Relaxed structures: Ta5NbN3

In Ta5NbN3, one N atom in 9 (site 2 of 2) was replaced by O or P. All runs used one cell of 27 atoms, in which the atoms and the lattice relaxed.

O substituting for N (site 2 of 2) in Ta5NbN3 (Cm), 1 in 9, relaxed in r2SCAN:
27
Lattice="-5.2803 0 4.9582 2.6373 -4.5873 4.9551 2.6373 4.5873 4.9551" pbc="T T T"
Ta 1.743 -3.034 3.731
Ta -0.882 -1.526 3.744
Nb -3.505 0 3.725
Nb 1.744 0 3.733
Ta -0.882 1.526 3.744
Ta 1.743 3.034 3.731
N -0.015 0 4.975
Ta 0.884 -1.528 6.18
Ta -1.753 0 6.209
Ta 0.884 1.528 6.18
N 0 -3.048 7.43
N -2.645 -1.549 7.431
N 2.645 -1.549 7.429
N -2.645 1.549 7.431
N 2.645 1.549 7.429
N 0 3.048 7.43
Ta -0.885 -1.53 8.684
Nb 1.747 0 8.673
Ta -0.885 1.53 8.684
N -0.016 0 9.898
O 5.262 0 9.912
Ta -1.744 -3.037 11.134
Ta 0.88 -1.524 11.122
Ta -1.751 0 11.149
Ta 0.88 1.524 11.122
Ta -1.744 3.037 11.134
Ta 3.496 0 11.158

P substituting for N (site 2 of 2) in Ta5NbN3 (Cm), 1 in 9, relaxed in r2SCAN:
27
Lattice="-5.3536 0 4.9905 2.6727 -4.6556 4.9861 2.6727 4.6556 4.9861" pbc="T T T"
Ta 1.716 -2.987 3.682
Nb -3.453 0 3.675
Ta 1.716 2.987 3.682
Ta -0.904 -1.565 3.771
Nb 1.794 0 3.76
Ta -0.904 1.565 3.771
N -0.016 0 4.964
Ta 0.883 -1.53 6.2
Ta -1.767 0 6.225
Ta 0.883 1.53 6.2
N 0.002 -3.011 7.475
N -2.612 -1.531 7.477
N 2.609 -1.533 7.475
N -2.612 1.531 7.477
N 2.609 1.533 7.475
N 0.002 3.011 7.475
Ta -0.887 -1.535 8.76
Nb 1.755 0 8.753
Ta -0.887 1.535 8.76
N -0.019 0 10.007
P 5.341 0 9.965
Ta 0.898 -1.561 11.192
Ta -1.8 0 11.218
Ta 0.898 1.561 11.192
Ta -1.723 -2.994 11.275
Ta 3.44 0 11.305
Ta -1.723 2.994 11.275

P substituting for N (site 2 of 2) in Ta5NbN3 (Cm), 1 in 9, relaxed in PBE:
27
Lattice="-5.3743 0 5.0125 2.6854 -4.6747 5.0107 2.6854 4.6747 5.0107" pbc="T T T"
Ta 1.723 -2.998 3.701
Nb -3.462 0 3.69
Ta 1.723 2.998 3.701
Ta -0.906 -1.569 3.785
Nb 1.8 0 3.774
Ta -0.906 1.569 3.785
N -0.013 0 4.99
Ta 0.888 -1.535 6.234
Ta 0.888 1.535 6.234
Ta -1.773 0 6.257
N 0.003 -3.03 7.512
N -2.625 -1.537 7.514
N 2.624 -1.539 7.514
N -2.625 1.537 7.514
N 2.624 1.539 7.514
N 0.003 3.03 7.512
Ta -0.887 -1.54 8.798
Nb 1.765 0 8.791
Ta -0.887 1.54 8.798
N -0.013 0 10.05
Ta 0.904 -1.566 11.248
Ta 0.904 1.566 11.248
Ta -1.726 -3.005 11.328
Ta -1.803 0 11.273
Ta -1.726 3.005 11.328
Ta 3.457 0 11.357
P -0.004 0 15.025
